Relaxed structures: MnPd2PtO6

In MnPd2PtO6, every Mn atom was replaced by Tc or Re. Each began in the structure of MnPd2PtO6, and the atoms and the lattice relaxed within its symmetry.

MnPd2PtO6 (Cmmm), spin-polarized, relaxed in OFR2 (VASP):
{"group": "Cmmm", "cell": {"a": 7.255, "b": 9.949, "c": 3.079}, "sites": [["Mn", "2a", 0, 0, 0], ["O", "4j", 0, 0.1333, 0.5], ["O", "8p", 0.2096, 0.3758, 0], ["Pd", "4f", 0.25, 0.25, 0.5], ["Pt", "2b", 0, 0.5, 0]]}

MnPd2PtO6 (Cmmm), spin-polarized, relaxed in vdW-DF2 (SIESTA):
{"group": "Cmmm", "cell": {"a": 7.532, "b": 10.347, "c": 3.194}, "sites": [["Mn", "2a", 0, 0, 0], ["O", "4j", 0, 0.1284, 0.5], ["O", "8p", 0.2059, 0.3758, 0], ["Pd", "4f", 0.25, 0.25, 0.5], ["Pt", "2b", 0, 0.5, 0]]}

TcPd2PtO6 (Cmmm), relaxed in PBEsol (our DFT code):
{"group": "Cmmm", "cell": {"a": 6.842, "b": 10.102, "c": 3.203}, "sites": [["O", "4j", 0, 0.1211, 0.5], ["O", "8p", 0.2261, 0.3786, 0], ["Pd", "4f", 0.25, 0.25, 0.5], ["Pt", "2b", 0, 0.5, 0], ["Tc", "2a", 0, 0, 0]]}

TcPd2PtO6 (Cmmm), relaxed in OFR2 (VASP):
{"group": "Cmmm", "cell": {"a": 6.825, "b": 10.046, "c": 3.245}, "sites": [["O", "4j", 0, 0.1236, 0.5], ["O", "8p", 0.228, 0.3778, 0], ["Pd", "4f", 0.25, 0.25, 0.5], ["Pt", "2b", 0, 0.5, 0], ["Tc", "2a", 0, 0, 0]]}

TcPd2PtO6 (Cmmm), relaxed in HSE06 (our DFT code):
{"group": "Cmmm", "cell": {"a": 6.905, "b": 10.025, "c": 3.187}, "sites": [["O", "4j", 0, 0.1203, 0.5], ["O", "8p", 0.223, 0.3762, 0], ["Pd", "4f", 0.25, 0.25, 0.5], ["Pt", "2b", 0, 0.5, 0], ["Tc", "2a", 0, 0, 0]]}

TcPd2PtO6 (Cmmm), relaxed in vdW-DF2 (SIESTA):
{"group": "Cmmm", "cell": {"a": 7.194, "b": 10.611, "c": 3.292}, "sites": [["O", "4j", 0, 0.1168, 0.5], ["O", "8p", 0.2215, 0.3788, 0], ["Pd", "4f", 0.25, 0.25, 0.5], ["Pt", "2b", 0, 0.5, 0], ["Tc", "2a", 0, 0, 0]]}

RePd2PtO6 (Cmmm), unstable to distortion according to a learned potential, relaxed in PBEsol (our DFT code) (doubtful: two programs disagree under PBEsol):
{"group": "Cmmm", "cell": {"a": 6.79, "b": 10.243, "c": 3.216}, "sites": [["O", "4j", 0, 0.1154, 0.5], ["O", "8p", 0.2298, 0.3801, 0], ["Pd", "4f", 0.25, 0.25, 0.5], ["Pt", "2b", 0, 0.5, 0], ["Re", "2a", 0, 0, 0]]}

RePd2PtO6 (Cmmm), unstable to distortion according to a learned potential, relaxed in OFR2 (VASP):
{"group": "Cmmm", "cell": {"a": 6.801, "b": 10.178, "c": 3.256}, "sites": [["O", "4j", 0, 0.1191, 0.5], ["O", "8p", 0.2303, 0.379, 0], ["Pd", "4f", 0.25, 0.25, 0.5], ["Pt", "2b", 0, 0.5, 0], ["Re", "2a", 0, 0, 0]]}

RePd2PtO6 (Cmmm), unstable to distortion according to a learned potential, relaxed in HSE06 (our DFT code) (doubtful: it relaxed to a cell whose proportions differ from the given one's by over 8%):
{"group": "Cmmm", "cell": {"a": 7.053, "b": 10.598, "c": 3.007}, "sites": [["O", "4j", 0, 0.1127, 0.5], ["O", "8p", 0.2242, 0.3814, 0], ["Pd", "4f", 0.25, 0.25, 0.5], ["Pt", "2b", 0, 0.5, 0], ["Re", "2a", 0, 0, 0]]}

RePd2PtO6 (Cmmm), unstable to distortion according to a learned potential, relaxed in vdW-DF2 (SIESTA):
{"group": "Cmmm", "cell": {"a": 7.096, "b": 10.739, "c": 3.313}, "sites": [["O", "4j", 0, 0.1114, 0.5], ["O", "8p", 0.2272, 0.3807, 0], ["Pd", "4f", 0.25, 0.25, 0.5], ["Pt", "2b", 0, 0.5, 0], ["Re", "2a", 0, 0, 0]]}
